Relaxed structures: ScGaZnO4

Films of ScGaZnO4 with (11-20) faces were cut to different thicknesses. Each has the bulk's composition, and bare surfaces. Indices refer to the conventional cell of the ordered crystal (R3m). The in-plane lattice was held at the bulk's, and all atoms relaxed.

The (11-20) surface of ScGaZnO4 (R3m), 4.9 Å film, relaxed in PBEsol:
21
Lattice="8.6948 -0.0011 0 -1.2286 5.5277 0 0 0 16.2737" pbc="T T F"
O 2.969 3.571 6.405
O 0.585 1.338 6.539
O 5.445 2.009 6.499
O 6.598 4.366 6.491
Sc 7.714 2.622 6.64
Ga 4.83 3.762 6.61
Zn 2.357 1.82 6.69
O 3.297 0.798 8.137
Ga 5.257 1.116 8.137
O 7.255 1.457 8.137
O 0.032 3.797 8.137
Zn 2.093 4.318 8.137
O 4.447 4.827 8.137
Sc 7.449 5.503 8.137
Zn 2.357 1.82 9.584
Sc 7.714 2.622 9.633
O 0.585 1.338 9.735
Ga 4.83 3.762 9.664
O 5.445 2.009 9.774
O 6.598 4.366 9.783
O 2.969 3.571 9.868

The (11-20) surface of ScGaZnO4 (R3m), 6.5 Å film, relaxed in PBEsol:
28
Lattice="8.6948 -0.0011 0 -1.2286 5.5277 0 0 0 17.9105" pbc="T T F"
O 3.009 3.539 6.341
O 0.536 1.393 6.549
O 5.545 2.032 6.516
O 6.552 4.42 6.501
Ga 4.827 3.755 6.647
Zn 2.336 1.822 6.731
Sc 7.671 2.638 6.815
O 3.301 0.783 8.049
O 0.119 3.863 8.048
Zn 2.063 4.317 7.991
Sc -1.206 5.517 7.975
Ga 5.293 1.105 8.085
O 4.342 4.784 8.208
O 7.262 1.482 8.38
O 6.648 4.246 9.53
O 4.956 2.021 9.703
Ga 4.678 3.869 9.825
O 0.733 1.099 9.863
Zn 2.677 1.553 9.919
Sc -0.592 2.753 9.935
O 2.686 3.547 9.861
Sc 7.057 5.401 11.096
Zn 1.722 4.586 11.179
Ga 5.441 0.991 11.263
O 7.166 1.656 11.41
O -0.078 4.157 11.361
O 4.931 4.795 11.394
O 3.623 0.776 11.569

The (11-20) surface of ScGaZnO4 (R3m), 8.2 Å film, relaxed in PBEsol:
35
Lattice="8.6948 -0.0011 0 -1.2286 5.5277 0 0 0 19.5473" pbc="T T F"
O 2.997 3.535 6.386
O 5.539 2.027 6.512
O 6.548 4.416 6.476
O 0.517 1.373 6.603
Ga 4.821 3.754 6.62
Zn 2.314 1.802 6.733
Sc 7.655 2.647 6.746
O 3.36 0.762 7.992
O 0.064 3.887 8.028
Zn 2.035 4.313 8.017
Ga 5.301 1.127 8.112
Sc 7.377 5.512 8.084
O 4.484 4.827 8.188
O 7.235 1.576 8.37
O 0.788 1.058 9.774
Zn 2.68 1.539 9.774
O 4.895 2.013 9.774
Sc -0.466 2.779 9.774
O 2.657 3.547 9.774
Ga 4.753 3.904 9.774
O 6.672 4.284 9.774
O 7.235 1.576 11.177
Ga 5.301 1.127 11.435
O 4.484 4.827 11.36
O 0.064 3.887 11.519
Zn 2.035 4.313 11.53
Sc 7.377 5.512 11.463
O 3.36 0.762 11.556
Zn 2.314 1.802 12.814
Sc 7.655 2.647 12.802
O 0.517 1.373 12.944
Ga 4.821 3.754 12.927
O 5.539 2.027 13.036
O 6.548 4.416 13.072
O 2.997 3.535 13.161
